Relaxed structures: In3Al2As2Sb3

Biaxial strain was applied to In3Al2As2Sb3 in the (0001) plane. Positive strain is tensile. Indices refer to the conventional cell of the ordered crystal (R3m). The atoms and the rest of the lattice relaxed, so that the only stress is the imposed one.

In3Al2As2Sb3 (R3m), relaxed in r2SCAN (VASP):
{"group": "R3m", "cell": {"a": 4.384, "c": 54.208}, "sites": [["Al", "3a", 0, 0, 0.2009], ["Al", "3a", 0, 0, 0.4037], ["As", "3a", 0, 0, 0.5465], ["As", "3a", 0, 0, 0.7492], ["In", "3a", 0, 0, 0.0009], ["In", "3a", 0, 0, 0.5954], ["In", "3a", 0, 0, 0.7981], ["Sb", "3a", 0, 0, 0.1518], ["Sb", "3a", 0, 0, 0.3545], ["Sb", "3a", 0, 0, 0.9491]]}

In3Al2As2Sb3 (R3m), relaxed in PBEsol (VASP):
{"group": "R3m", "cell": {"a": 4.371, "c": 53.965}, "sites": [["Al", "3a", 0, 0, 0.596], ["Al", "3a", 0, 0, 0.799], ["As", "3a", 0, 0, 0.2509], ["As", "3a", 0, 0, 0.4537], ["In", "3a", 0, 0, 0.2019], ["In", "3a", 0, 0, 0.4048], ["In", "3a", 0, 0, 0.9992], ["Sb", "3a", 0, 0, 0.0509], ["Sb", "3a", 0, 0, 0.6454], ["Sb", "3a", 0, 0, 0.8482]]}

In3Al2As2Sb3 (R3m), -1% biaxial strain in the (0001) plane, relaxed in r2SCAN (VASP):
{"group": "Cm", "cell": {"a": 7.516, "b": 4.341, "c": 18.342, "beta": 97.85}, "sites": [["Al", "2a", 0.0964, 0.5, 0.7891], ["Al", "2a", 0.2993, 0.5, 0.3976], ["As", "2a", 0.2507, 0, 0.752], ["As", "2a", 0.4535, 0, 0.3604], ["In", "2a", 0.202, 0, 0.6063], ["In", "2a", 0.4049, 0, 0.2145], ["In", "2a", 0.4994, 0.5, 0.998], ["Sb", "2a", 0.0507, 0, 0.1522], ["Sb", "2a", 0.1453, 0.5, 0.9358], ["Sb", "2a", 0.3479, 0.5, 0.5441]]}

In3Al2As2Sb3 (R3m), -1% biaxial strain in the (0001) plane, relaxed in PBEsol (VASP):
{"group": "Cm", "cell": {"a": 7.495, "b": 4.328, "c": 18.267, "beta": 97.86}, "sites": [["Al", "2a", 0.2008, 0, 0.6028], ["Al", "2a", 0.4039, 0, 0.2118], ["As", "2a", 0.0463, 0.5, 0.6392], ["As", "2a", 0.2492, 0.5, 0.2477], ["In", "2a", 0.0006, 0, 0.0018], ["In", "2a", 0.0951, 0.5, 0.7849], ["In", "2a", 0.2979, 0.5, 0.3936], ["Sb", "2a", 0.152, 0, 0.4559], ["Sb", "2a", 0.3548, 0, 0.0644], ["Sb", "2a", 0.4494, 0.5, 0.8478]]}

In3Al2As2Sb3 (R3m), -2% biaxial strain in the (0001) plane, relaxed in r2SCAN (VASP):
{"group": "Cm", "cell": {"a": 7.44, "b": 4.297, "c": 18.441, "beta": 97.73}, "sites": [["Al", "2a", 0.2006, 0, 0.6021], ["Al", "2a", 0.4036, 0, 0.2107], ["As", "2a", 0.0466, 0.5, 0.6399], ["As", "2a", 0.2495, 0.5, 0.2483], ["In", "2a", 0.0004, 0, 0.0014], ["In", "2a", 0.0949, 0.5, 0.7847], ["In", "2a", 0.2977, 0.5, 0.3931], ["Sb", "2a", 0.1522, 0, 0.4566], ["Sb", "2a", 0.3549, 0, 0.0649], ["Sb", "2a", 0.4495, 0.5, 0.8483]]}

In3Al2As2Sb3 (R3m), -2% biaxial strain in the (0001) plane, relaxed in PBEsol (VASP):
{"group": "Cm", "cell": {"a": 7.419, "b": 4.284, "c": 18.373, "beta": 97.73}, "sites": [["Al", "2a", 0.2008, 0, 0.6025], ["Al", "2a", 0.4038, 0, 0.2115], ["As", "2a", 0.0465, 0.5, 0.6396], ["As", "2a", 0.2494, 0.5, 0.2482], ["In", "2a", 0.0002, 0, 0.0012], ["In", "2a", 0.0948, 0.5, 0.7842], ["In", "2a", 0.2978, 0.5, 0.393], ["Sb", "2a", 0.1523, 0, 0.4566], ["Sb", "2a", 0.3549, 0, 0.065], ["Sb", "2a", 0.4495, 0.5, 0.8483]]}

In3Al2As2Sb3 (R3m), -3% biaxial strain in the (0001) plane, relaxed in r2SCAN (VASP):
{"group": "Cm", "cell": {"a": 7.364, "b": 4.253, "c": 18.542, "beta": 97.61}, "sites": [["Al", "2a", 0.0965, 0.5, 0.7895], ["Al", "2a", 0.2995, 0.5, 0.3982], ["As", "2a", 0.2504, 0, 0.7513], ["As", "2a", 0.4533, 0, 0.3598], ["In", "2a", 0.2026, 0, 0.6075], ["In", "2a", 0.4053, 0, 0.216], ["In", "2a", 0.4998, 0.5, 0.9992], ["Sb", "2a", 0.0503, 0, 0.1512], ["Sb", "2a", 0.1447, 0.5, 0.9344], ["Sb", "2a", 0.3476, 0.5, 0.5428]]}

In3Al2As2Sb3 (R3m), -3% biaxial strain in the (0001) plane, relaxed in PBEsol (VASP):
{"group": "Cm", "cell": {"a": 7.343, "b": 4.24, "c": 18.486, "beta": 97.62}, "sites": [["Al", "2a", 0.0964, 0.5, 0.7888], ["Al", "2a", 0.2994, 0.5, 0.3979], ["As", "2a", 0.2505, 0, 0.7514], ["As", "2a", 0.4534, 0, 0.3601], ["In", "2a", 0.2024, 0, 0.6077], ["In", "2a", 0.4054, 0, 0.2165], ["In", "2a", 0.4999, 0.5, 0.9995], ["Sb", "2a", 0.0502, 0, 0.1511], ["Sb", "2a", 0.1448, 0.5, 0.9343], ["Sb", "2a", 0.3474, 0.5, 0.5428]]}

In3Al2As2Sb3 (R3m), -3% biaxial strain in the (0001) plane, other dimensions held, relaxed in r2SCAN (VASP):
{"group": "Cm", "cell": {"a": 7.364, "b": 4.253, "c": 18.243, "beta": 97.73}, "sites": [["Al", "2a", 0.0962, 0.5, 0.7888], ["Al", "2a", 0.2992, 0.5, 0.3976], ["As", "2a", 0.2506, 0, 0.752], ["As", "2a", 0.4535, 0, 0.3606], ["In", "2a", 0, 0, 0.9988], ["In", "2a", 0.2023, 0, 0.6072], ["In", "2a", 0.405, 0, 0.2157], ["Sb", "2a", 0.0503, 0, 0.1516], ["Sb", "2a", 0.1452, 0.5, 0.9345], ["Sb", "2a", 0.3476, 0.5, 0.5431]]}

In3Al2As2Sb3 (R3m), -3% biaxial strain in the (0001) plane, other dimensions held, relaxed in PBEsol (VASP):
{"group": "Cm", "cell": {"a": 7.343, "b": 4.24, "c": 18.154, "beta": 97.75}, "sites": [["Al", "2a", 0.201, 0, 0.6028], ["Al", "2a", 0.4041, 0, 0.212], ["As", "2a", 0.0464, 0.5, 0.639], ["As", "2a", 0.2494, 0.5, 0.2478], ["In", "2a", 0.0001, 0, 0.0011], ["In", "2a", 0.0946, 0.5, 0.7838], ["In", "2a", 0.2976, 0.5, 0.3927], ["Sb", "2a", 0.1524, 0, 0.4569], ["Sb", "2a", 0.3549, 0, 0.0656], ["Sb", "2a", 0.4495, 0.5, 0.8484]]}
